Relaxed structures: Sn2SiGeS4Se4

In Sn2SiGeS4Se4, every Si atom was replaced by Ti or Zr. Each began in the structure of Sn2SiGeS4Se4, and the atoms and the lattice relaxed within its symmetry.

Sn2SiGeS4Se4 (C2), relaxed in r2SCAN (VASP):
{"group": "C2", "cell": {"a": 8.404, "b": 9.579, "c": 8.337, "beta": 91.91}, "sites": [["Ge", "2b", 0, 0.5052, 0.5], ["S", "4c", 0.2188, 0.1146, 0.9986], ["S", "4c", 0.2281, 0.6232, 0.5008], ["Se", "4c", 0.0118, 0.8793, 0.2336], ["Se", "4c", 0.0146, 0.3795, 0.7432], ["Si", "2a", 0, 0.0028, 0], ["Sn", "4c", 0.2482, 0.2494, 0.2467]]}

Sn2SiGeS4Se4 (C2), relaxed in SCAN (VASP):
{"group": "C2", "cell": {"a": 8.381, "b": 9.581, "c": 8.283, "beta": 91.86}, "sites": [["Ge", "2b", 0, 0.5045, 0.5], ["S", "4c", 0.2189, 0.115, 0.9962], ["S", "4c", 0.2292, 0.6225, 0.5003], ["Se", "4c", 0.0131, 0.8799, 0.2347], ["Se", "4c", 0.0159, 0.3784, 0.7447], ["Si", "2a", 0, 0.0037, 0], ["Sn", "4c", 0.2486, 0.2501, 0.2461]]}

Sn2TiGeS4Se4 (C2), relaxed in PBEsol (GPAW):
{"group": "C2", "cell": {"a": 8.073, "b": 10.029, "c": 7.961, "beta": 91.15}, "sites": [["Ge", "2b", 0, 0.5012, 0.5], ["S", "4c", 0.2373, 0.6158, 0.4915], ["S", "4c", 0.2439, 0.1195, 0.9965], ["Se", "4c", 0.0189, 0.3749, 0.7509], ["Se", "4c", 0.0206, 0.885, 0.2571], ["Sn", "4c", 0.2446, 0.7497, 0.7465], ["Ti", "2a", 0, 0.009, 0]]}

Sn2TiGeS4Se4 (C2), relaxed in SCAN (VASP):
{"group": "C2", "cell": {"a": 8.284, "b": 10.044, "c": 8.14, "beta": 91.31}, "sites": [["Ge", "2b", 0, 0.5018, 0.5], ["S", "4c", 0.2309, 0.6161, 0.4947], ["S", "4c", 0.2368, 0.1211, 0.004], ["Se", "4c", 0.0127, 0.3752, 0.745], ["Se", "4c", 0.0138, 0.8825, 0.2511], ["Sn", "4c", 0.2456, 0.75, 0.7439], ["Ti", "2a", 0, 0.0082, 0]]}

Sn2ZrGeS4Se4 (C2), relaxed in PBEsol (GPAW):
{"group": "C2", "cell": {"a": 8.221, "b": 10.017, "c": 8.223, "beta": 91.66}, "sites": [["Ge", "2b", 0, 0.496, 0.5], ["S", "4c", 0.2336, 0.6101, 0.4953], ["S", "4c", 0.2477, 0.63, 0.994], ["Se", "4c", 0.0134, 0.3698, 0.7439], ["Se", "4c", 0.0167, 0.8878, 0.2719], ["Sn", "4c", 0.2401, 0.7496, 0.7376], ["Zr", "2a", 0, 0.0093, 0]]}

Sn2ZrGeS4Se4 (C2), relaxed in SCAN (VASP):
{"group": "C2", "cell": {"a": 8.458, "b": 10.02, "c": 8.429, "beta": 91.84}, "sites": [["Ge", "2b", 0, 0.4971, 0.5], ["S", "4c", 0.227, 0.6104, 0.4994], ["S", "4c", 0.2447, 0.1308, 0.0147], ["Se", "4c", 0.0062, 0.3713, 0.7381], ["Se", "4c", 0.0107, 0.8847, 0.2658], ["Sn", "4c", 0.2408, 0.7504, 0.7352], ["Zr", "2a", 0, 0.0078, 0]]}

Sn2TiGeS4Se4 (C2), held on the lattice of Sn2SiGeS4Se4, relaxed in r2SCAN (VASP):
{"group": "C2", "cell": {"a": 8.406, "b": 9.578, "c": 8.336, "beta": 91.9}, "sites": [["Ge", "2b", 0, 0.5016, 0.5], ["S", "4c", 0.2302, 0.6155, 0.4996], ["S", "4c", 0.2355, 0.1217, 0.004], ["Se", "4c", 0.0117, 0.3759, 0.743], ["Se", "4c", 0.014, 0.8823, 0.2505], ["Sn", "4c", 0.2457, 0.7505, 0.746], ["Ti", "2a", 0, 0.0067, 0]]}

Sn2TiGeS4Se4 (C2), held on the lattice of Sn2SiGeS4Se4, relaxed in PBEsol (GPAW):
{"group": "C2", "cell": {"a": 8.215, "b": 9.579, "c": 8.155, "beta": 91.9}, "sites": [["Ge", "2b", 0, 0.5006, 0.5], ["S", "4c", 0.2363, 0.6156, 0.495], ["S", "4c", 0.2414, 0.1198, 0.9978], ["Se", "4c", 0.0186, 0.3749, 0.7492], ["Se", "4c", 0.0197, 0.8851, 0.2566], ["Sn", "4c", 0.2453, 0.7507, 0.7474], ["Ti", "2a", 0, 0.0073, 0]]}

Sn2TiGeS4Se4 (C2), held on the lattice of Sn2SiGeS4Se4, relaxed in SCAN (VASP):
{"group": "C2", "cell": {"a": 8.383, "b": 9.583, "c": 8.283, "beta": 91.86}, "sites": [["Ge", "2b", 0, 0.5011, 0.5], ["S", "4c", 0.2309, 0.6159, 0.497], ["S", "4c", 0.2364, 0.1215, 0.0038], ["Se", "4c", 0.0136, 0.3746, 0.7444], ["Se", "4c", 0.0147, 0.8825, 0.2511], ["Sn", "4c", 0.2458, 0.7511, 0.745], ["Ti", "2a", 0, 0.0077, 0]]}
